Relaxed structures: SmTlTe2

Films of SmTlTe2 with (11-20) faces were cut to different thicknesses. Each has the bulk's composition, and bare surfaces. The in-plane lattice was held at the bulk's, and all atoms relaxed.

The (11-20) surface of SmTlTe2 (R-3m), 4.5 Å film, spin-polarized, relaxed in PBEsol (VASP):
8
Lattice="8.2396 0.0009 0 -2.4406 7.3724 0 0 0 15.2418" pbc="T T F"
Te 1.597 1.728 6.481
Te 4.202 5.646 6.481
Tl -1.22 3.686 6.668
Sm 4.12 0 6.872
Sm 2.899 3.687 8.37
Tl 0 0 8.574
Te 5.422 1.96 8.761
Te 0.377 5.414 8.761
